Crystal record: Li9Mg2GeO3 (P-3m1)

This crystal was derived from Ca3MgO (Pm-3m) by replacing Ca by Li, then replacing 33.3% of the Mg by Co in an ordered pattern, then replacing Co by Ge.

Method
The geometry is from r2SCAN (our DFT code, 500 eV cutoff) under symmetry constraints. Values from PBEsol (our DFT code) and the machine-learned potential MACE-MPA-0 follow a separate relaxation.

Computing times, on virtual CPUs of a shared AMD EPYC server
Method | k-points | One run
r2SCAN (our DFT code) | 7×7×5 | 28 s on 1 CPU
PBEsol (our DFT code) | 7×7×5 | 29 s on 1 CPU
r2SCAN (our DFT code, second run) | 7×7×5 | 48 s on 1 CPU
HSE06 (VASP) | 8×8×6 | not given
MACE-MPA-0 | n/a | under 1 s on 1 CPU
One run is the wall time to compute the 15-atom cell from scratch, at fixed geometry with those k-points, plus any analysis of its bands, orbitals and charges, which differs between methods. HSE06 (VASP) takes its exact exchange from every second k-point along each axis.

An atom moved by 1.4 Å as the cell relaxed, so its bonds may not be those that it was built with. A machine-learned potential finds that this structure, once disturbed, distorts and gains at least 82 meV per atom. The density of states is a broadened average over interpolated bands, and can be 20% or more from the value at the Fermi level itself.

Structure
The crystal is trigonal, P-3m1 (No. 164), with a = 5.787 Å, c = 7.141 Å. Its sites are O 2d (1/3, 2/3, 0.383), 1b (0, 0, 1/2); Ge 1a (0, 0, 0); Mg 2d (2/3, 1/3, 0.350); Li 3e (0, 1/2, 0), 6i (0.1488, 0.2976, 0.329).

Properties
Method | Formation energy (eV/atom) | Volume per atom (Å³) | Density of states within 0.4 eV of E_F (states/eV per atom) | Highest phonon at Γ (cm⁻¹)
r2SCAN | −1.013 | 13.81 | 0.14 | n/a
PBEsol | −0.975 | 13.61 | 0.16 | 569
MACE-MPA-0 | n/a | 13.77 | n/a | 598

It has no band gap in r2SCAN, and the states at the Fermi level are mainly Ge p and Mg s. It has none in HSE06 either. The hybrid HSE06 in our DFT code has no result, as its electronic state failed the program's own checks.

Stability
At 0 K, PBEsol finds no imaginary vibration at the zone centre, though MACE-MPA-0 finds it unstable against strain.